Crystal record: MoSnPt3Se10 (P3m1)

MoSnPt3Se10 was built from ZrSnPt3Se10 (P3m1; itself made from PtSe2 by substitution) by replacing Zr by Mo.

Structure relaxed by r2SCAN+rVV10 in our DFT code. Also run on that structure: optB88-vdW (VASP). Relaxed separately: rVV10 (our DFT code).

Computing times, on virtual CPUs of a shared AMD EPYC server
Method | k-points | One run
r2SCAN+rVV10 (our DFT code) | 9×9×1 | 78 s on 2 CPUs
r2SCAN+rVV10 (VASP) | 9×9×1 | not given
rVV10 (our DFT code) | 9×9×1 | 65 s on 1 CPU
optB88-vdW (VASP) | 9×9×1 | not given
MS-PBEl (VASP) | 9×9×1 | not given
r2SCAN (VASP) | 9×9×1 | not given
HSE06 (our DFT code) | 9×9×1 | 1.7 min on 8 CPUs
PBEsol+DMFT (w2dynamics) | 10×10×1 | not given
One run is the wall time to compute the 15-atom cell from scratch, at fixed geometry with those k-points, plus any analysis of its bands, orbitals and charges, which differs between methods. DMFT's k-points and times are for primitive cells, which can have fewer atoms, and one run covers its bands and all the iterations of its loop.

A machine-learned potential finds that this structure, once disturbed, distorts and gains at least 28 meV per atom. The density of states is a broadened average over interpolated bands, and can be 20% or more from the value at the Fermi level itself.

Formation energy (eV/atom): r2SCAN+rVV10 gives −0.410, rVV10 gives −0.304
Volume per atom (Å³): r2SCAN+rVV10 gives 22.30, rVV10 gives 22.94
Density of states within 0.4 eV of E_F (states/eV per atom): r2SCAN+rVV10 gives 0.24, rVV10 gives 0.40, optB88-vdW gives 0.31

It has no band gap in r2SCAN+rVV10, and the states at the Fermi level are mainly Mo d and Se p. The tight-binding model GFN1-xTB disagrees on the volume per atom, giving 18.95 Å³. Dynamical mean-field theory (PBEsol+DMFT in w2dynamics; U = 3.2 eV and J = 0.53 eV on Mo d; a static U of 3 eV on Se p) describes the paramagnet at 600 K. Such results depend on U and J, and some true Mott insulators stay metals. The paramagnet is a Fermi liquid. It has a mass enhancement of 1.3 and unscreened d moments of up to 0.8 μB.

data_MoSnPt3Se10
_symmetry_space_group_name_H-M 'P3m1'
_symmetry_Int_Tables_number 156
_cell_length_a 3.685
_cell_length_b 3.685
_cell_length_c 28.434
_cell_angle_alpha 90
_cell_angle_beta 90
_cell_angle_gamma 120
loop_
_atom_site_label
_atom_site_fract_x
_atom_site_fract_y
_atom_site_fract_z
Se1 0.6667 0.3333 0.1468
Se2 0.3333 0.6667 0.0497
Se3 0.6667 0.3333 0.3363
Se4 0.3333 0.6667 0.2398
Se5 0.6667 0.3333 0.545
Se6 0.3333 0.6667 0.4414
Se7 0.6667 0.3333 0.766
Se8 0.3333 0.6667 0.6592
Se9 0.6667 0.3333 0.9567
Se10 0.3333 0.6667 0.8591
Mo1 0 0 0.3888
Sn1 0 0 0.602
Pt1 0 0 0.0032
Pt2 0 0 0.1932
Pt3 0 0 0.8128